Relaxed structures: MgSnO2

One point defect at a time was put into MgSnO2: O vacancy (site 4 of 6); Mg vacancy (site 1 of 3); Sn interstitial. The perfect cell has 24 atoms. Its lattice was held, and the atoms relaxed.

A neutral O vacancy (site 4 of 6) in MgSnO2 (Pm), 24-atom cell, relaxed in r2SCAN+D3(BJ):
23
Lattice="6.1752 3.9962 -0.081 -6.1752 3.9962 0.081 -0.9904 3.9962 8.2601" pbc="T T T"
O -1.243 2.006 1.231
O -1.243 5.987 1.231
Mg -1.199 3.996 1.37
Mg -1.167 7.992 1.368
Mg 4.154 5.958 2.993
Mg -2.021 6.031 3.074
O -1.955 7.992 3.151
O 2.491 5.999 4.095
O -3.684 5.989 4.176
Mg -3.355 3.996 4.466
Mg -3.385 7.992 4.471
Sn 0.502 6.006 4.838
Sn -5.673 5.982 4.919
O 1.163 3.996 5.49
O 1.22 7.992 5.533
O 0.381 5.995 7.027
O 0.381 9.99 7.027
Sn -1.771 5.998 7.39
Sn -1.771 9.987 7.39
Sn -5.082 7.992 7.728
Sn 1.087 7.992 7.666
O -1.014 3.996 8.023
O -1.026 7.992 8.021

A neutral O vacancy (site 4 of 6) in MgSnO2 (Pm), 24-atom cell, relaxed in PBE+D3(BJ):
23
Lattice="6.1569 4.0124 -0.2256 -6.1569 4.0124 0.2256 -1.1807 4.0124 8.2822" pbc="T T T"
O -1.168 2.017 1.327
O -1.168 6.008 1.327
Mg -1.029 4.012 1.486
Mg -0.977 8.025 1.535
Mg 3.86 5.985 2.745
Mg -2.297 6.052 2.971
O -2.11 8.025 3.153
O 2.284 6.031 3.945
O -3.873 6.006 4.171
Mg 2.658 8.025 4.317
Mg -3.526 8.025 4.517
Sn 0.288 6.021 4.805
Sn -5.869 6.016 5.03
O 1.034 4.012 5.443
O 1.066 8.025 5.487
O 0.242 6.01 7.035
O 0.242 10.039 7.035
Sn -1.926 6.001 7.462
Sn -1.926 10.048 7.462
Sn 0.984 8.025 7.65
Sn -5.142 8.025 7.871
O -1.105 4.012 8.146
O -1.155 8.025 8.083

A neutral Mg vacancy (site 1 of 3) in MgSnO2 (Pm), 24-atom cell, relaxed in r2SCAN+D3(BJ):
23
Lattice="6.1752 3.9962 -0.081 -6.1752 3.9962 0.081 -0.9904 3.9962 8.2601" pbc="T T T"
O -1.243 1.998 1.265
O -0.991 5.994 1.414
Mg -0.751 4.062 1.744
Mg -0.751 7.927 1.744
Mg 3.943 5.994 2.809
O -1.213 3.446 3.708
O -1.213 8.542 3.708
O -4.07 5.994 3.824
O 2.386 5.994 3.886
Mg -3.296 4.14 4.425
Mg -3.296 7.848 4.425
Sn -5.918 5.994 4.72
Sn 0.394 5.994 4.661
O 1.146 3.932 5.342
O 1.146 8.057 5.342
O -0.073 9.991 6.656
O 0.278 5.994 6.91
Sn -1.905 5.994 7.461
Sn 0.924 8.025 7.475
Sn -5.252 7.96 7.556
Sn -2.059 9.991 7.593
O -1.131 4.027 8.073
O -1.131 7.962 8.073

A neutral Mg vacancy (site 1 of 3) in MgSnO2 (Pm), 24-atom cell, relaxed in PBE+D3(BJ):
23
Lattice="6.1569 4.0124 -0.2256 -6.1569 4.0124 0.2256 -1.1807 4.0124 8.2822" pbc="T T T"
O -1.288 2.006 1.298
O -1.049 6.019 1.464
Mg -0.818 4.072 1.772
Mg -0.818 7.966 1.772
Mg 3.788 6.019 2.658
O -1.379 3.495 3.729
O 2.213 6.019 3.739
O -1.379 8.542 3.729
O -4.181 6.019 3.864
Mg -3.397 4.149 4.452
Mg -3.397 7.888 4.452
Sn 0.237 6.019 4.631
Sn -5.997 6.019 4.873
O 1.065 3.938 5.32
O 1.065 8.099 5.32
O -0.187 10.031 6.682
O 0.158 6.019 6.93
Sn -2.052 6.019 7.5
Sn 0.825 8.053 7.5
Sn -2.213 10.031 7.634
Sn -5.332 7.996 7.726
O -1.252 4.043 8.159
O -1.252 7.995 8.159

A neutral Sn interstitial in MgSnO2 (Pm), 24-atom cell, relaxed in r2SCAN+D3(BJ):
25
Lattice="6.1752 3.9962 -0.081 -6.1752 3.9962 0.081 -0.9904 3.9962 8.2601" pbc="T T T"
O -1.058 6.009 1.24
O -1.035 2.013 1.281
Mg -0.784 3.972 1.516
Mg -0.784 8.046 1.516
Sn 1.217 6.009 2.108
Mg -2.197 6.009 2.876
Mg 4.268 6.009 3.023
O -1.959 4.035 3.1
O -1.959 7.983 3.1
O -3.756 6.009 4.116
O 2.588 6.009 4.175
Mg -3.437 4.033 4.355
Mg -3.437 7.985 4.355
Sn -5.707 6.009 4.891
Sn 0.506 6.009 4.884
O 1.156 4.018 5.463
O 1.156 8.001 5.463
O 0.272 6.009 6.947
O 0.323 10.005 6.975
Sn -1.878 10.005 7.344
Sn -1.9 6.009 7.412
Sn 1.034 8.015 7.631
Sn -5.141 8 7.712
O -1.103 4.011 7.895
O -1.103 8.008 7.895

A neutral Sn interstitial in MgSnO2 (Pm), 24-atom cell, relaxed in PBE+D3(BJ):
25
Lattice="6.1569 4.0124 -0.2256 -6.1569 4.0124 0.2256 -1.1807 4.0124 8.2822" pbc="T T T"
O -1.1 2.021 1.31
O -1.138 6.033 1.254
Mg -0.839 3.988 1.536
Mg -0.839 8.078 1.536
Sn 1.186 6.033 2.058
Mg -2.285 6.033 2.895
Mg 4.179 6.033 2.907
O -2.013 4.057 3.152
O -2.013 8.01 3.152
O 2.534 6.033 4.12
O -3.829 6.033 4.171
Mg -3.506 4.052 4.429
Mg -3.506 8.015 4.429
Sn 0.389 6.033 4.854
Sn -5.787 6.033 5.023
O 1.092 4.034 5.456
O 1.092 8.033 5.456
O 0.083 6.033 6.931
O 0.158 10.046 6.99
Sn -2.092 10.046 7.345
Sn -2.122 6.033 7.424
Sn 0.869 8.041 7.662
O -1.304 4.03 7.928
Sn -5.288 8.038 7.888
O -1.304 8.037 7.928
